ZrNbVN3 (P-3m1)

This crystal was modelled from ZrNbMoN3 (P-3m1; itself made from ZrN by substitution) by replacing Mo by V.

Structure relaxed by r2SCAN in our DFT code. Relaxed separately: PBEsol (our DFT code).

Computing times, on virtual CPUs of a shared AMD EPYC server
Method | k-points | One run
r2SCAN (our DFT code) | 12×12×2 | 36 s on 1 CPU
PBEsol (our DFT code) | 12×12×2 | 28 s on 1 CPU
MS-PBEl (VASP) | 12×12×2 | not given
r2SCAN+rVV10 (VASP) | 12×12×2 | not given
HSE06 (our DFT code) | 11×11×2 | 48 s on 4 CPUs
One run is the wall time to compute the 12-atom cell from scratch, at fixed geometry with those k-points, plus any analysis of its bands, orbitals and charges, which differs between methods.

The resistivity is only the part that phonons cause in a perfect, ordered crystal, by the Boltzmann equation with harmonic phonons and no thermal expansion. In tests, half of 74 compounds measured 1.1 to 2 times r2SCAN's value, or 1.2 to 2.1 times PBEsol's, in part from their defects. A quarter measured more, carbides often several times as much, and a few about a third less than was computed. The mean over directions is the inverse of the mean conductivity, and is near a polycrystal's value.

The crystal is trigonal (P-3m1). Its primitive cell in extended XYZ format, in Å:
12
Lattice="2.9727 0 0 -1.4863 2.5744 0 0 0 16.2863" pbc="T T T"
N 0 0 0
N 0 0 2.742
N 0 0 5.668
N 0 0 8.143
N 0 0 10.619
N 0 0 13.545
Zr 1.486 0.858 4.222
Zr 0 1.716 12.064
Nb 0 1.716 1.405
Nb 1.486 0.858 14.882
V 0 1.716 6.874
V 1.486 0.858 9.412

Method | Formation energy (eV/atom) | Volume per atom (Å³) | Resistivity from phonons at 300 K (mean over directions), in μΩ cm | Bulk modulus (GPa)
r2SCAN | −1.370 | 10.39 | 52.6 | n/a
PBEsol | −1.388 | 10.17 | 32.9 | 306

It has no band gap in r2SCAN, and the states at the Fermi level are mainly V d and Zr d. It has none in HSE06 either.

At 0 K, r2SCAN finds no imaginary vibration in a supercell of 600 atoms, though the machine-learned potential SevenNet-l3i5 finds it unstable, with imaginary vibration in a supercell of 48 atoms (down to 46i cm⁻¹).